Computed properties of V2CoIrSi8 (R3m)

This crystal was modelled from Ru2CoNiSi8 (R3m; itself made from CoSi2 by substitution) by replacing Ni by Pt, then replacing Pt by Ir, then replacing Ru by V.

Structure relaxed by PBEsol in the program VASP. Relaxed separately: the machine-learned potential PET-OMat-S.

Computing times, on virtual CPUs of a shared server
Method | k-points | One run
PBEsol (VASP) | 9×9×9 | 2.2 min on 6 CPUs
PET-OMat-S | n/a | under 1 s on 1 CPU
One run is the wall time to compute the 12-atom cell from scratch, at fixed geometry with those k-points, plus any analysis of its bands, orbitals and charges, which differs between methods.

A machine-learned potential finds that this structure, once disturbed, distorts and gains at least 5 meV per atom. The density of states is a broadened average over interpolated bands, and can be 20% or more from the value at the Fermi level itself. The properties listed below are for a state with no moment on Co.

The crystal is trigonal, R3m (No. 160, hexagonal axes), with a = 3.649 Å, c = 44.630 Å. Its sites are Si 3a (0, 0, 0.0624), 3a (0, 0, 0.6974), 3a (0, 0, 0.7985), 3a (0, 0, 0.4358), 3a (0, 0, 0.5535), 3a (0, 0, 0.1944), 3a (0, 0, 0.3094), 3a (0, 0, 0.9485); Co 3a (0, 0, 0.7478); Ir 3a (0, 0, 0.0042); V 3a (0, 0, 0.4959), 3a (0, 0, 0.2521).

Property | PBEsol | PET-OMat-S
Formation energy (eV/atom) | −0.347 | −0.276
Volume per atom (Å³) | 14.29 | 14.61
Bulk modulus (GPa) | n/a | 140
Density of states within 0.4 eV of E_F (states/eV per atom) | 0.47 | n/a

It has no band gap in PBEsol.

At 0 K, PET-OMat-S finds it unstable, with imaginary vibration in a supercell of 48 atoms (down to 65i cm⁻¹).